Relaxed structures: ZnGeP2

The Zn and Ge atoms of ZnGeP2 were arranged in different patterns on the sites that they share. All patterns used one cell of 16 atoms with 8 of these sites, and the atoms and the lattice relaxed.

ZnGeP2 (Fdd2), relaxed in HSE06 (VASP):
{"group": "Fdd2", "cell": {"a": 7.734, "b": 7.739, "c": 10.729}, "sites": [["Ge", "8a", 0, 0, 0.75], ["P", "16b", 0.0039, 0.2539, 0.125], ["Zn", "8a", 0, 0, 0.2499]]}

ZnGeP2 (Fdd2), relaxed in PBEsol (GPAW):
{"group": "Fdd2", "cell": {"a": 7.682, "b": 7.682, "c": 10.723}, "sites": [["Ge", "8a", 0, 0, 0.5], ["P", "16b", 0.0006, 0.2505, 0.875], ["Zn", "8a", 0, 0, 0]]}

ZnGeP2 (Fdd2), relaxed in r2SCAN (VASP):
{"group": "Fdd2", "cell": {"a": 7.699, "b": 7.701, "c": 10.723}, "sites": [["Ge", "8a", 0, 0, 0.5], ["P", "16b", 0.0022, 0.2522, 0.875], ["Zn", "8a", 0, 0, 0]]}

ZnGeP2 (started in Fdd2), relaxed in AM05 (VASP):
{"group": "I-42d", "cell": {"a": 5.441, "c": 10.743}, "sites": [["Ge", "4b", 0, 0, 0.5], ["P", "8d", 0.2488, 0.25, 0.625], ["Zn", "4a", 0, 0, 0]]}

ZnGeP2 (Pmm2), relaxed in HSE06 (VASP):
{"group": "Pmm2", "cell": {"a": 3.809, "b": 3.809, "c": 5.52}, "sites": [["Ge", "1a", 0, 0, 0], ["P", "1b", 0, 0.5, 0.2498], ["P", "1c", 0.5, 0, 0.7501], ["Zn", "1d", 0.5, 0.5, 0.5001]]}

ZnGeP2 (Pmm2), relaxed in PBEsol (GPAW):
{"group": "Pmm2", "cell": {"a": 3.805, "b": 3.806, "c": 5.453}, "sites": [["Ge", "1d", 0.5, 0.5, 0], ["P", "1b", 0, 0.5, 0.7442], ["P", "1c", 0.5, 0, 0.2557], ["Zn", "1a", 0, 0, 0.5001]]}

ZnGeP2 (started in Pmm2), relaxed in r2SCAN (VASP):
{"group": "P-4m2", "cell": {"a": 3.804, "c": 5.48}, "sites": [["Ge", "1a", 0, 0, 0], ["P", "2g", 0, 0.5, 0.7471], ["Zn", "1c", 0.5, 0.5, 0.5]]}

ZnGeP2 (Aem2), relaxed in HSE06 (VASP):
{"group": "Aem2", "cell": {"a": 7.731, "b": 7.721, "c": 10.804}, "sites": [["Ge", "4a", 0, 0, 0.4913], ["Ge", "4c", 0.2498, 0.25, 0.2502], ["P", "4c", 0.0003, 0.25, 0.6225], ["P", "4c", 0.4914, 0.25, 0.1296], ["P", "8d", 0.2502, 0.0038, 0.3752], ["Zn", "4b", 0.5, 0, 0.0095], ["Zn", "4c", 0.2578, 0.25, 0.7505]]}

ZnGeP2 (Aem2), relaxed in PBEsol (GPAW):
{"group": "Aem2", "cell": {"a": 7.672, "b": 7.688, "c": 10.771}, "sites": [["Ge", "4a", 0, 0, 0.4917], ["Ge", "4c", 0.2528, 0.25, 0.2503], ["P", "4c", 0.002, 0.25, 0.6244], ["P", "4c", 0.4966, 0.25, 0.1273], ["P", "8d", 0.2543, 0.0005, 0.3753], ["Zn", "4b", 0.5, 0, 0.0093], ["Zn", "4c", 0.2558, 0.25, 0.7506]]}

ZnGeP2 (Pmn21), relaxed in HSE06 (VASP):
{"group": "Pmn2_1", "cell": {"a": 3.858, "b": 7.721, "c": 5.439}, "sites": [["Ge", "2a", 0, 0.8723, 0.4806], ["P", "2a", 0, 0.1263, 0.2427], ["P", "2a", 0, 0.6254, 0.2582], ["Zn", "2a", 0, 0.3793, 0.5185]]}

ZnGeP2 (Pmn21), relaxed in PBEsol (GPAW):
{"group": "Pmn2_1", "cell": {"a": 3.851, "b": 7.659, "c": 5.404}, "sites": [["Ge", "2a", 0, 0.8708, 0.4822], ["P", "2a", 0, 0.1302, 0.2471], ["P", "2a", 0, 0.6212, 0.2533], ["Zn", "2a", 0, 0.3788, 0.5174]]}

ZnGeP2 (Pmn21), relaxed in r2SCAN (VASP):
{"group": "Pmn2_1", "cell": {"a": 3.853, "b": 7.683, "c": 5.417}, "sites": [["Ge", "2a", 0, 0.8711, 0.4813], ["P", "2a", 0, 0.1282, 0.2451], ["P", "2a", 0, 0.6236, 0.2555], ["Zn", "2a", 0, 0.3794, 0.5182]]}

ZnGeP2 (Pmn21), relaxed in AM05 (VASP):
{"group": "Pmn2_1", "cell": {"a": 3.857, "b": 7.675, "c": 5.415}, "sites": [["Ge", "2a", 0, 0.8708, 0.4816], ["P", "2a", 0, 0.1302, 0.2469], ["P", "2a", 0, 0.6215, 0.2534], ["Zn", "2a", 0, 0.3795, 0.5181]]}
